Relaxed structures: WMoTe4

Sheets with different numbers of (010) layers were taken from layered WMoTe4, stacked as in the bulk. Indices refer to the conventional cell of the ordered crystal (Pmmn). On the hexagonal axes of the simpler crystal in which Mo and W aren't told apart, (010) is of the type {0001}. Each sheet stands free in vacuum, and its atoms and in-plane lattice relaxed.

A sheet of WMoTe4 (Pmmn), 1 layer, relaxed in rVV10:
6
Lattice="3.5923 0 0 0 6.2243 0 0 0 16.6573" pbc="T T F"
Te 0 2.595 6.5
Te 1.796 5.703 6.502
W 0 0.524 8.329
Mo 1.796 3.626 8.329
Te 0 2.595 10.158
Te 1.796 5.703 10.155

A sheet of WMoTe4 (Pmmn), 2 layers, relaxed in rVV10:
12
Lattice="3.5952 0 0 0 6.2287 0 0 0 23.7749" pbc="T T F"
Te 0 2.597 6.496
Te 1.798 5.706 6.5
W 0 0.525 8.324
Mo 1.798 3.627 8.324
Te 0 2.597 10.155
Te 1.798 5.706 10.151
Te 0 0.522 13.624
Te 1.798 3.632 13.62
Mo 0 2.601 15.451
W 1.798 5.704 15.45
Te 0 0.522 17.275
Te 1.798 3.632 17.279

A sheet of WMoTe4 (Pmmn), 4 layers, relaxed in rVV10:
24
Lattice="3.5968 0 0 0 6.2314 0 0 0 38.01" pbc="T T F"
Te 0 2.597 6.491
Te 1.798 5.709 6.495
W 0 0.524 8.319
Mo 1.798 3.629 8.318
Te 0 2.598 10.148
Te 1.798 5.709 10.145
Te 0 0.522 13.618
Te 1.798 3.633 13.614
Mo 0 2.602 15.443
W 1.798 5.706 15.443
Te 0 0.522 17.269
Te 1.798 3.633 17.273
Te 0 2.599 20.737
Te 1.798 5.71 20.741
W 0 0.526 22.567
Mo 1.798 3.629 22.567
Te 0 2.599 24.396
Te 1.798 5.71 24.392
Te 0 0.523 27.865
Te 1.798 3.634 27.862
Mo 0 2.603 29.692
W 1.798 5.707 29.691
Te 0 0.523 31.515
Te 1.798 3.634 31.519
